Relaxed structures: RbAlO2

Biaxial strain was applied to RbAlO2 in the (111) plane. Positive strain is tensile. The atoms and the rest of the lattice relaxed, so that the only stress is the imposed one.

RbAlO2 (Fd-3m), unstable to distortion according to a learned potential, relaxed in PBEsol (GPAW):
{"group": "Fd-3m", "origin": 2, "cell": {"a": 8.075}, "sites": [["Al", "8b", 0.125, 0.125, 0.625], ["O", "16d", 0, 0, 0.5], ["Rb", "8a", 0.125, 0.125, 0.125]]}

RbAlO2 (Fd-3m), -1.6% biaxial strain in the (111) plane, relaxed in PBEsol (GPAW):
{"group": "R-3m", "cell": {"a": 5.619, "c": 14.106}, "sites": [["Al", "6c", 0, 0, 0.376], ["O", "3b", 0, 0, 0.5], ["O", "9e", 0, 0.5, 0], ["Rb", "6c", 0, 0, 0.1236]]}

RbAlO2 (Fd-3m), -0.8% biaxial strain in the (111) plane, relaxed in PBEsol (GPAW):
{"group": "R-3m", "cell": {"a": 5.664, "c": 14.044}, "sites": [["Al", "6c", 0, 0, 0.3755], ["O", "3b", 0, 0, 0.5], ["O", "9e", 0, 0.5, 0], ["Rb", "6c", 0, 0, 0.1244]]}

RbAlO2 (Fd-3m), +0.8% biaxial strain in the (111) plane, relaxed in PBEsol (GPAW):
{"group": "R-3m", "cell": {"a": 5.756, "c": 13.934}, "sites": [["Al", "6c", 0, 0, 0.1254], ["O", "3a", 0, 0, 0], ["O", "9d", 0, 0.5, 0.5], ["Rb", "6c", 0, 0, 0.3745]]}

RbAlO2 (Fd-3m), +1.6% biaxial strain in the (111) plane, relaxed in PBEsol (GPAW):
{"group": "R-3m", "cell": {"a": 5.801, "c": 13.884}, "sites": [["Al", "6c", 0, 0, 0.1258], ["O", "3a", 0, 0, 0], ["O", "9d", 0, 0.5, 0.5], ["Rb", "6c", 0, 0, 0.374]]}

RbAlO2 (Fd-3m), +1.6% biaxial strain in the (111) plane, other dimensions held, relaxed in PBEsol (GPAW):
{"group": "R-3m", "cell": {"a": 5.801, "c": 13.987}, "sites": [["Al", "6c", 0, 0, 0.1256], ["O", "3a", 0, 0, 0], ["O", "9d", 0, 0.5, 0.5], ["Rb", "6c", 0, 0, 0.3742]]}
